Relaxed structures: CaV2O6

In CaV2O6, every Ca atom was replaced by Mg, Sr or Ba. Each began in the structure of CaV2O6, and the atoms and the lattice relaxed within its symmetry.

SrV2O6 (C2/m), relaxed in PBEsol (VASP):
{"group": "C2/m", "cell": {"a": 11.154, "b": 3.684, "c": 7.313, "beta": 100.89}, "sites": [["O", "4i", 0.1258, 0.5, 0.1564], ["O", "4i", 0.1277, 0, 0.758], ["O", "4i", 0.2397, 0, 0.3986], ["Sr", "2a", 0, 0, 0], ["V", "4i", 0.2486, 0.5, 0.33]]}

SrV2O6 (C2/m), held on the lattice of CaV2O6, relaxed in PBEsol (VASP) (doubtful):
{"group": "C2/m", "cell": {"a": 10.344, "b": 3.62, "c": 7.174, "beta": 102.41}, "sites": [["O", "4i", 0.085, 0, 0.7097], ["O", "4i", 0.1547, 0.5, 0.1245], ["O", "4i", 0.2434, 0, 0.3957], ["Sr", "2a", 0, 0, 0], ["V", "4i", 0.2332, 0, 0.6671]]}
